Relaxed structures: SrBaZr2O6

Superlattices of SrBaZr2O6 and SrBaHf2O6 were built with (001) interfaces. Each has n planes of Zr and then n of Hf, and n was varied. Each stands free: its atoms and lattice relaxed, so the two kinds of layer share one in-plane lattice. The two pure crystals are given unstrained, in the same structure.

SrBaHfZrO6 (P4mm), 1 + 1 superlattice, unstable to distortion according to a learned potential, relaxed in r2SCAN (VASP):
{"group": "P4mm", "cell": {"a": 4.156, "c": 8.314}, "sites": [["Ba", "1a", 0, 0, 0.4987], ["Hf", "1b", 0.5, 0.5, 0.2467], ["O", "1b", 0.5, 0.5, 0.0018], ["O", "1b", 0.5, 0.5, 0.4976], ["O", "2c", 0, 0.5, 0.2436], ["O", "2c", 0, 0.5, 0.7564], ["Sr", "1a", 0, 0, 0.0019], ["Zr", "1b", 0.5, 0.5, 0.7533]]}

SrBaHfZrO6 (P4mm), 1 + 1 superlattice, unstable to distortion according to a learned potential, relaxed in PBEsol (Quantum ESPRESSO):
{"group": "P4mm", "cell": {"a": 4.145, "c": 8.291}, "sites": [["Ba", "1a", 0, 0, 0.4998], ["Hf", "1b", 0.5, 0.5, 0.2469], ["O", "1b", 0.5, 0.5, 0.0008], ["O", "1b", 0.5, 0.5, 0.4987], ["O", "2c", 0, 0.5, 0.2434], ["O", "2c", 0, 0.5, 0.7564], ["Sr", "1a", 0, 0, 0.0009], ["Zr", "1b", 0.5, 0.5, 0.7533]]}

SrBaHfZrO6 (P4/mmm), 2 + 2 superlattice, relaxed in r2SCAN (VASP):
{"group": "P4/mmm", "cell": {"a": 4.156, "c": 16.627}, "sites": [["Ba", "1a", 0, 0, 0], ["Ba", "1b", 0, 0, 0.5], ["Hf", "2h", 0.5, 0.5, 0.1257], ["O", "1c", 0.5, 0.5, 0], ["O", "1d", 0.5, 0.5, 0.5], ["O", "2h", 0.5, 0.5, 0.248], ["O", "4i", 0, 0.5, 0.1272], ["O", "4i", 0, 0.5, 0.3708], ["Sr", "2g", 0, 0, 0.2481], ["Zr", "2h", 0.5, 0.5, 0.3724]]}

SrBaHfZrO6 (P4/mmm), 2 + 2 superlattice, relaxed in PBEsol (Quantum ESPRESSO):
{"group": "P4/mmm", "cell": {"a": 4.145, "c": 16.581}, "sites": [["Ba", "1a", 0, 0, 0], ["Ba", "1b", 0, 0, 0.5], ["Hf", "2h", 0.5, 0.5, 0.126], ["O", "1c", 0.5, 0.5, 0], ["O", "1d", 0.5, 0.5, 0.5], ["O", "2h", 0.5, 0.5, 0.249], ["O", "4i", 0, 0.5, 0.1277], ["O", "4i", 0, 0.5, 0.3712], ["Sr", "2g", 0, 0, 0.2493], ["Zr", "2h", 0.5, 0.5, 0.3729]]}
